Computed properties of BaIr2In5 (Immm)

The starting structure is a calculated one from the Alexandria database (agm002374671).

How was it computed?
Structure relaxed by r2SCAN in our DFT code. Relaxed separately: PBEsol (our DFT code) and the machine-learned potential PET-MAD-S 1.6.

Computing times, on virtual CPUs of a shared AMD EPYC server
Method | k-points | One run
r2SCAN (our DFT code) | 10×10×10 | 1.9 min on 2 CPUs
r2SCAN (VASP) | 10×10×10 | not given
PBEsol (our DFT code) | 10×10×10 | 2.1 min on 1 CPU
r2SCAN+rVV10+SOC (our DFT code) | 10×10×10 | 96 s on 6 CPUs
HSE06 (our DFT code) | 10×10×10 | 92 s on 16 CPUs
PET-MAD-S 1.6 | n/a | under 1 s on 1 CPU
One run is the wall time to compute the 8-atom cell from scratch, at fixed geometry with those k-points, plus any analysis of its bands, orbitals and charges, which differs between methods.

The density of states is a broadened average over interpolated bands, and can be 20% or more from the value at the Fermi level itself.

Where are the atoms?
The crystal is orthorhombic, Immm (No. 71), with a = 4.426 Å, b = 7.831 Å, c = 11.257 Å. Its sites are In 2d (0, 1/2, 0), 8l (0, 0.198, 0.3413); Ba 2a (0, 0, 0); Ir 4j (0, 1/2, 0.2289).

What is known of its stability?
At 0 K, PBEsol finds no imaginary vibration at the zone centre.

What does the calculation predict?
Property | Method and value
Formation energy (eV/atom) | r2SCAN gives −0.425, PBEsol gives −0.308, PET-MAD-S 1.6 gives −0.440
Volume per atom (Å³) | r2SCAN gives 24.38, PBEsol gives 23.63, PET-MAD-S 1.6 gives 24.33
Bulk modulus (GPa) | PBEsol gives 68, PET-MAD-S 1.6 gives 65
Density of states at E_F (states/eV per atom) | r2SCAN gives 0.48, PBEsol gives 0.50
Shear modulus (GPa) | PBEsol gives 28, PET-MAD-S 1.6 gives 30
Debye temperature from elasticity (K) | PBEsol gives 199, PET-MAD-S 1.6 gives 206
Highest phonon at Γ (cm⁻¹) | PBEsol gives 239, PET-MAD-S 1.6 gives 238

It has no band gap in r2SCAN, and the states at the Fermi level are mainly In p and Ir d. It has none in HSE06 either.